Relaxed structures: Na2Mg2PSb

In Na2Mg2PSb, every Na atom was replaced by K or Rb. Each began in the structure of Na2Mg2PSb, and the atoms and the lattice relaxed within its symmetry.

Na2Mg2PSb (P4mm), relaxed in PBEsol (Quantum ESPRESSO):
{"group": "P4mm", "cell": {"a": 4.445, "c": 7.284}, "sites": [["Mg", "2c", 0, 0.5, 0.6621], ["Na", "1a", 0, 0, 0.0019], ["Na", "1b", 0.5, 0.5, 0.2704], ["P", "1b", 0.5, 0.5, 0.858], ["Sb", "1a", 0, 0, 0.4201]]}

Na2Mg2PSb (P4mm), relaxed in BLYP (VASP):
{"group": "P4mm", "cell": {"a": 4.55, "c": 7.413}, "sites": [["Mg", "2c", 0, 0.5, 0.6627], ["Na", "1a", 0, 0, 0.0068], ["Na", "1b", 0.5, 0.5, 0.2646], ["P", "1b", 0.5, 0.5, 0.8544], ["Sb", "1a", 0, 0, 0.4236]]}

Na2Mg2PSb (P4mm), relaxed in AM05 (SIESTA):
{"group": "P4mm", "cell": {"a": 4.471, "c": 7.322}, "sites": [["Mg", "2c", 0, 0.5, 0.6617], ["Na", "1a", 0, 0, 0.9989], ["Na", "1b", 0.5, 0.5, 0.2744], ["P", "1b", 0.5, 0.5, 0.8602], ["Sb", "1a", 0, 0, 0.4179]]}

K2Mg2PSb (P4mm), relaxed in PBEsol (Quantum ESPRESSO):
{"group": "P4mm", "cell": {"a": 4.587, "c": 7.877}, "sites": [["K", "1a", 0, 0, 0.9955], ["K", "1b", 0.5, 0.5, 0.2822], ["Mg", "2c", 0, 0.5, 0.6597], ["P", "1b", 0.5, 0.5, 0.8343], ["Sb", "1a", 0, 0, 0.4433]]}

Rb2Mg2PSb (P4mm), relaxed in PBEsol (Quantum ESPRESSO):
{"group": "P4mm", "cell": {"a": 4.651, "c": 8.194}, "sites": [["Mg", "2c", 0, 0.5, 0.6591], ["P", "1b", 0.5, 0.5, 0.8239], ["Rb", "1a", 0, 0, 0.9948], ["Rb", "1b", 0.5, 0.5, 0.2835], ["Sb", "1a", 0, 0, 0.4543]]}

Rb2Mg2PSb (P4mm), relaxed in BLYP (VASP):
{"group": "P4mm", "cell": {"a": 4.775, "c": 8.616}, "sites": [["Mg", "2c", 0, 0.5, 0.6582], ["P", "1b", 0.5, 0.5, 0.815], ["Rb", "1a", 0, 0, 0.9924], ["Rb", "1b", 0.5, 0.5, 0.2893], ["Sb", "1a", 0, 0, 0.4614]]}

Rb2Mg2PSb (P4mm), relaxed in AM05 (SIESTA):
{"group": "P4mm", "cell": {"a": 4.682, "c": 8.344}, "sites": [["Mg", "2c", 0, 0.5, 0.6583], ["P", "1b", 0.5, 0.5, 0.8233], ["Rb", "1a", 0, 0, 0.9909], ["Rb", "1b", 0.5, 0.5, 0.29], ["Sb", "1a", 0, 0, 0.4539]]}
